Monoclinic Cu3AgZn2Zr2Se8 from first principles

This crystal was modelled from Cu2ZnSnSe4 (I-42m) by replacing Sn by Zr, then replacing 25% of the Cu by Ag in an ordered pattern.

How was it computed?
The geometry is from PBEsol (VASP, 500 eV cutoff) under symmetry constraints. Single-point runs followed with the hybrid HSE06 (VASP).

Computing times, on virtual CPUs of a shared Intel Xeon server
Method | k-points | One run
PBEsol (VASP) | 4×4×3 | 5.8 min on 2 CPUs
MN15 (VASP) | 2×2×2 | 4.8 min on 16 CPUs
HSE06 (VASP) | 2×2×2 | 5.1 min on 16 CPUs
One run is the wall time to compute the 16-atom cell from scratch, at fixed geometry with those k-points, plus any analysis of its bands, orbitals and charges, which differs between methods.

Optical values are for the mean permittivity over polarisations, from direct transitions, broadened by 0.1 eV or more, and lack excitons, local fields and phonons. They have a k-mesh of their own (6×6×4), which can leave them a few per cent off. For HSE06 they come from the transitions of PBEsol, all moved by the difference between the direct gaps, which can jump by a few tenths of an eV where that gap changes its k-point or its bands. The onset of absorption is not the band gap. In tests on known crystals, it was typically 23% too low in PBEsol and 8% too low in r2SCAN, but 9% too high with the hybrid HSE06.

Where are the atoms?
The crystal is monoclinic (C2). Its primitive cell in extended XYZ format, in Å:
16
Lattice="2.8198 -2.9642 -5.5452 2.8198 -2.9642 5.5452 -5.5707 -5.8592 0" pbc="T T T"
Ag 0.017 -2.947 -2.335
Cu -2.768 -5.877 2.736
Cu -2.768 -5.877 -2.656
Cu 0.017 -2.947 2.395
Zn -0.042 -11.557 0.014
Zn 0.146 -6.124 0.014
Se -4.265 -7.136 1.349
Se 1.49 -7.499 1.509
Se -1.325 -7.392 -1.485
Se 1.294 -4.123 4.112
Se -1.386 -10.183 1.509
Se -1.271 -4.617 1.349
Se 1.56 -4.735 -1.433
Se -1.391 -7.326 4.06
Zr 2.693 -2.936 -0.023
Zr -2.659 -2.958 -0.023

What does the calculation predict?
Property | Method and value
Band gap (eV) | PBEsol gives 0.72, HSE06 gives 1.72
Formation energy (eV/atom) | PBEsol gives −0.581
Volume per atom (Å³) | PBEsol gives 22.90
Onset of strong absorption (10 per μm), in eV | PBEsol gives 1.74, HSE06 gives 2.62

In PBEsol the gap is nearly direct in this ordered cell; the valence edge is mainly Cu d and Se p; the conduction edge is mainly Zr d. MN15 typically makes a semiconductor's gap 1.1 eV too wide. The hybrid MN15 in the program VASP disagrees on the band gap, giving 3.33 eV.

What is known of its stability?
At 0 K, the machine-learned potential PET-OMat-S finds no imaginary vibration at the zone centre.